Cs4MnNi3F12 (R-3m)

The starting structure is that of Cs4CdNi3F12 (R-3m), with Cd replaced by Mn.

Method
VASP relaxed the atoms and the lattice in PBE+U, with PBE PAW potentials (F, Mn_pv, Ni_pv, Cs_sv), a 520 eV cutoff, Gaussian smearing of 0.05 eV, U = 3.9 eV on Mn d, U = 6.2 eV on Ni d and 4×4×4 k-points along the computed cell's own vectors. r2SCAN was run once at that geometry, with no U, from the same starting spins. The spins are collinear and spin–orbit coupling is left out, so no moment has an orbital part. An atom's moment is the part within a sphere round it, so the atoms' moments needn't add up to the cell's. In a test, such moments on V to Ni lay typically 0.2 to 0.4 μB from measured ordered moments. In a test, a search of spin orders like the one below ended with antiparallel spins for three in four known antiferromagnets, and with parallel ones for seven in eight ferromagnets.

Computing times, on virtual CPUs of a shared Intel Xeon server
Method | k-points | Work | Runs | Total CPU time
PBE+U (VASP) | 4×4×4 | 1 cell of 20 atoms, relaxed | 6 | 4.3 h
r2SCAN (VASP) | 4×4×4 | 1 cell of 20 atoms, fixed geometry | 1 | 3 h
A total includes any relaxation, mostly from another method's geometry, and further runs for band edges, spin states, other properties or references, whose cells and meshes can differ.

The PBE+U formation energy is against the pure elements, each relaxed by the same method but with no U on Mn or Ni. It includes the fitted corrections of Wang et al. (2021) that the Materials Project uses: −0.462 eV for each F, −1.668 eV for each Mn and −2.541 eV for each Ni. In a test on known compounds, such values lay typically 0.05 eV per atom from measured enthalpies, and over 0.18 in one case of ten. It doesn't show whether the crystal is stable against other compounds.

Results
Property | Method and value
Net spin moment of the 20-atom cell | PBE+U gives 1.00 μB, r2SCAN gives 1.00 μB
Formation energy | PBE+U gives −2.731 eV/atom
Volume | PBE+U gives 16.86 Å³ per atom

In PBE+U the state given has antiparallel spins that don't cancel, and a gap at the computed k-points. Its spins started with sizes of 5 μB on Mn and 3 μB on Ni. The crystal was first relaxed from a start with parallel spins, and two other patterns of signs were then tried at that geometry. The lower lay 13 meV per atom of Mn or Ni below the first state, so it was relaxed in its turn and is the one given. The first had parallel spins, with a net moment of 11.00 μB for this cell. An order that wasn't tried may lie lower. The relaxation kept the symmetry of the atoms and their starting spins. Any distortions of under 0.02 Å were then averaged out.

Structure
The crystal is trigonal, R-3m (No. 166, hexagonal axes), with a = 6.231 Å, c = 30.094 Å. These and the sites are of the conventional cell, and the computed one has 20 atoms.

Element | Site | Position | Spin moment in PBE+U (μB) | Spin moment in r2SCAN (μB)
F | 18h | 0.0501, 0.5251, 0.1222 | 0.05 | 0.08
F | 18h | 0.1698, 0.3397, 0.0401 | 0.00 | 0.01
Mn | 3a | 0, 0, 0 | −4.67 | −4.59
Ni | 6c | 0, 0, 0.4086 | 1.83 | 1.74
Ni | 3b | 0, 0, 1/2 | 1.82 | 1.74
Cs | 6c | 0, 0, 0.2857 | 0.00 | 0.00
Cs | 6c | 0, 0, 0.1296 | 0.00 | 0.00